Tetragonal LaYMg5Cd from first principles

LaYMg5Cd was derived from CeCd3 (Fm-3m) by replacing Ce by Y, then making a 1 + 1 superlattice of Y and La (001) planes, then replacing 83.3% of the Cd by Mg in an ordered pattern.

We optimised the atoms and lattice with plane-wave r2SCAN in our DFT code, keeping the symmetry. For comparison we relaxed it with PBEsol (our DFT code), the machine-learned potential SevenNet-0 and r2SCAN+D3(BJ) (our DFT code).

Computing times, on virtual CPUs of a shared AMD EPYC server
Method | k-points | One run
r2SCAN (our DFT code) | 8×8×6 | 72 s on 1 CPU
PBEsol (our DFT code) | 8×8×6 | 51 s on 1 CPU
r2SCAN+D3(BJ) (our DFT code) | 8×8×6 | 38 s on 1 CPU
HSE06 (our DFT code) | 7×7×5 | 45 s on 8 CPUs
SevenNet-0 | n/a | under 1 s on 1 CPU
One run is the wall time to compute the 8-atom cell from scratch, at fixed geometry with those k-points, plus any analysis of its bands, orbitals and charges, which differs between methods.

The density of states is a broadened average over interpolated bands, and can be 20% or more from the value at the Fermi level itself.

The crystal is tetragonal (P4/mmm). Its primitive cell in POSCAR format:
LaYMg5Cd
1.0
0 -5.1726 0
-5.1726 0 0
0 0 -7.389
Mg Cd La Y
5 1 1 1
Direct
0.5 0.5 0
0.5 0 0.7394
0 0.5 0.2606
0 0.5 0.7394
0.5 0 0.2606
0 0 0.5
0 0 0
0.5 0.5 0.5

Property | r2SCAN | PBEsol | SevenNet-0 | r2SCAN+D3(BJ)
Formation energy (eV/atom) | −0.146 | −0.133 | −0.135 | −0.151
Volume per atom (Å³) | 24.71 | 24.02 | 24.82 | 24.09
Bulk modulus (GPa) | 42 | 43 | 42 | n/a
Density of states within 0.4 eV of E_F (states/eV per atom) | 0.42 | 0.46 | n/a | 0.41
Shear modulus (GPa) | 28 | 27 | 13 | n/a
Debye temperature from elasticity (K) | 306 | 300 | 209 | n/a

It has no band gap in r2SCAN. It has none in HSE06 either. GAM in the program VASP disagrees on the density of states within 0.4 eV of E_F, giving 0.67 states/eV per atom.

At 0 K, PBEsol finds no imaginary vibration at the zone centre, though SevenNet-0 finds a vibration that is very soft or unstable. Its r2SCAN energy of mixing from LaYCd6 and LaYMg6 in the P4/mmm structure is +11 meV/atom.